Be15Tm6Fe8 (Fm-3m)

The starting structure is that of Be15Hf6Ni8 (Fm-3m), with Hf replaced by Tm, and Ni replaced by Fe.

Method
VASP relaxed the atoms and the lattice in PBE, with PBE PAW potentials (Be, Fe_pv, Tm_3), a 520 eV cutoff, Gaussian smearing of 0.1 eV and 4×4×4 k-points along the computed cell's own vectors. The spins are collinear and spin–orbit coupling is left out, so no moment has an orbital part. An atom's moment is the part within a sphere round it, so the atoms' moments needn't add up to the cell's. In a test, such moments on V to Ni lay typically 0.2 to 0.4 μB from measured ordered moments. In a test, a search of spin orders like the one below ended with antiparallel spins for three in four known antiferromagnets, and with parallel ones for seven in eight ferromagnets.

Computing times, on virtual CPUs of a shared Intel Xeon server
Method | k-points | Work | Runs | Total CPU time
PBE (VASP) | 4×4×4 | 1 cell of 29 atoms, relaxed | 5 | 2.9 h
A total includes any relaxation, mostly from another method's geometry, and further runs for band edges, spin states, other properties or references, whose cells and meshes can differ.

The 4f electrons of Tm are frozen in the core, as in Tm³⁺, so no computed moment includes theirs. By Hund's rules the free ion has 7 μB, from spin and orbit together, and a crystal's field can lower that. The PBE formation energy is against the pure elements, each relaxed by the same method, and has no fitted corrections. In a test on known compounds, such values lay typically 0.05 eV per atom from measured enthalpies, and over 0.18 in one case of ten. It doesn't show whether the crystal is stable against other compounds.

Results
Net spin moment of the 29-atom cell, without the 4f electrons of Tm: PBE gives 15.30 μB
Formation energy: PBE gives −0.071 eV/atom
Volume: PBE gives 12.62 Å³ per atom

In PBE the state given has parallel spins, and no gap or one of under 0.1 eV. Its spins started with sizes of 3 μB on Fe. The crystal was first relaxed from a start with parallel spins, and two other patterns of signs were then tried at that geometry. The first state is the one given. The nearest other had antiparallel spins that don't cancel, with a net moment of 12.39 μB for this cell, and lay 25 meV per atom of Fe above it. An order that wasn't tried may lie lower. The relaxation kept the symmetry of the atoms and their starting spins. Any distortions of under 0.02 Å were then averaged out.

Structure
The crystal is cubic (Fm-3m). Its 29-atom cell in POSCAR format:
Be15Tm6Fe8
1.0
0 5.6778 5.6778
5.6778 0 5.6778
5.6778 5.6778 0
Be Fe Tm
15 8 6
Direct
0.3174 0.3174 0.3174
0.6826 0.6826 0.6826
0.3174 0.3174 0.0478
0.3174 0.0478 0.3174
0.6826 0.6826 0.9522
0.6826 0.9522 0.6826
0.0478 0.3174 0.3174
0.9522 0.6826 0.6826
0.5 0 0
0 0.5 0.5
0 0.5 0
0.5 0 0.5
0 0 0.5
0.5 0.5 0
0 0 0
0.1214 0.1214 0.1214
0.8786 0.8786 0.8786
0.1214 0.1214 0.6358
0.1214 0.6358 0.1214
0.8786 0.8786 0.3642
0.8786 0.3642 0.8786
0.6358 0.1214 0.1214
0.3642 0.8786 0.8786
0.7078 0.2922 0.2922
0.2922 0.7078 0.7078
0.2922 0.7078 0.2922
0.7078 0.2922 0.7078
0.2922 0.2922 0.7078
0.7078 0.7078 0.2922

Spin moments in μB, without the 4f electrons of Tm, in the same order of atoms:
PBE: −0.01 −0.01 −0.01 −0.01 −0.01 −0.01 −0.01 −0.01 −0.04 −0.04 −0.04 −0.04 −0.04 −0.04 −0.06 1.88 1.88 1.88 1.88 1.88 1.88 1.88 1.88 0.11 0.11 0.11 0.11 0.11 0.11